Hexagonal ZrTiSi from first principles

The starting structure is a calculated one from the Open Quantum Materials Database.

The geometry is from r2SCAN (our DFT code, 500 eV cutoff) under symmetry constraints. Values from the hybrid HSE06 (our DFT code) and PBEsol (our DFT code) follow a separate relaxation.

Computing times, on virtual CPUs of a shared AMD EPYC server
Method | k-points | One run
r2SCAN (our DFT code) | 5×5×9 | 41 s on 1 CPU
PBEsol (our DFT code) | 5×5×9 | 25 s on 1 CPU
r2SCAN+rVV10 (our DFT code) | 5×5×9 | 23 s on 1 CPU
mBEEF (VASP) | 5×5×9 | not given
HSE06 (our DFT code) | 5×5×9 | 72 s on 4 CPUs
HISS (our DFT code) | 5×5×9 | 67 s on 4 CPUs
PBEsol+DMFT (w2dynamics) | 10×6×6 | not given
One run is the wall time to compute the 9-atom cell from scratch, at fixed geometry with those k-points, plus any analysis of its bands, orbitals and charges, which differs between methods. DMFT's k-points and times are for primitive cells, which can have fewer atoms, and one run covers its bands and all the iterations of its loop.

The resistivity is only the part that phonons cause in a perfect, ordered crystal, by the Boltzmann equation with harmonic phonons and no thermal expansion. In tests, half of 74 compounds measured 1.1 to 2 times r2SCAN's value, or 1.2 to 2.1 times PBEsol's, in part from their defects. A quarter measured more, carbides often several times as much, and a few about a third less than was computed. The mean over directions is the inverse of the mean conductivity, and is near a polycrystal's value. HSE06 tends to make a metal's bands too wide and its moments too large, so a GGA is often nearer to measurement.

Property | Method and value
Formation energy (eV/atom) | r2SCAN gives −0.853, HSE06 gives −0.886, PBEsol gives −0.858
Volume per atom (Å³) | r2SCAN gives 17.60, HSE06 gives 17.41, PBEsol gives 17.17
Resistivity from phonons at 300 K (mean over directions), in μΩ cm | r2SCAN gives 36.2, PBEsol gives 36.4
Bulk modulus (GPa) | PBEsol gives 146

It has no band gap in r2SCAN, and the states at the Fermi level are mainly Ti d and Zr d. It has none in HSE06 or HISS either. Dynamical mean-field theory (PBEsol+DMFT in w2dynamics; U = 3.7 eV and J = 0.57 eV on Ti d) describes the paramagnet at 600 K. Such results depend on U and J. The paramagnet is a Fermi liquid. It has a mass enhancement of 1.1 and no large unscreened d moment.

At 0 K, r2SCAN finds no imaginary vibration in a supercell of 144 atoms.

The crystal is hexagonal (P-62m). Its primitive cell in fractional coordinates:
a, b, c = 7.026, 7.026, 3.704 Å; α, β, γ = 90°, 90°, 120°
Si 0 0 0
Si 0.6667 0.3333 0.5
Si 0.3333 0.6667 0.5
Ti 0 0.2472 0.5
Ti 0.2472 0 0.5
Ti 0.7528 0.7528 0.5
Zr 0 0.5936 0
Zr 0.5936 0 0
Zr 0.4064 0.4064 0